Tetragonal BaInSiF from first principles

This crystal was derived from BaAlSiF (P4/nmm) by replacing Al by In.

Our DFT code relaxed the cell in r2SCAN, with our DFT code's soft PAW datasets, plane waves to 500 eV, Gaussian smearing of 0.1 eV. A copy was also relaxed with PBEsol (our DFT code) and the machine-learned potential PET-MAD-S 1.6.

Computing times, on virtual CPUs of a shared Intel Xeon server
Method | k-points | One run
r2SCAN (our DFT code) | 9×9×4 | 2.6 min on 1 CPU
r2SCAN (VASP) | 9×9×4 | not given
PBEsol (our DFT code) | 9×9×4 | 1.7 min on 1 CPU
v2-sregTM (VASP) | 9×9×4 | not given
r2SCAN+D3(BJ)-ATM+SOC (our DFT code) | 9×9×4 | 2.5 min on 4 CPUs
HSE06 (our DFT code) | 9×9×4 | 3.1 min on 8 CPUs
PET-MAD-S 1.6 | n/a | 1.2 s on 1 CPU
One run is the wall time to compute the 8-atom cell from scratch, at fixed geometry with those k-points, plus any analysis of its bands, orbitals and charges, which differs between methods.

The density of states is a broadened average over interpolated bands, and can be 20% or more from the value at the Fermi level itself.

The crystal is tetragonal (P4/nmm). Its primitive cell in extended XYZ format, in Å:
8
Lattice="4.4384 0 0 0 4.4384 0 0 0 9.7194" pbc="T T T"
F 0 0 4.86
F 2.219 2.219 4.86
In 0 0 0
In 2.219 2.219 0
Si 2.219 0 8.043
Si 0 2.219 1.677
Ba 2.219 0 3.4
Ba 0 2.219 6.319

At 0 K, r2SCAN finds no imaginary vibration at the zone centre.

Property | r2SCAN | PBEsol | PET-MAD-S 1.6
Formation energy (eV/atom) | −1.722 | −1.576 | −1.730
Volume per atom (Å³) | 23.93 | 23.02 | 24.02
Bulk modulus (GPa) | n/a | 46 | 43
Density of states at E_F (states/eV per atom) | 0.12 | 0.12 | n/a
Shear modulus (GPa) | n/a | 20 | 22
Debye temperature from elasticity (K) | n/a | 228 | 238
Highest phonon at Γ (cm⁻¹) | 286 | 280 | 285

It has no band gap in r2SCAN, and the states at the Fermi level are mainly Si p and In s. It has none in HSE06 either.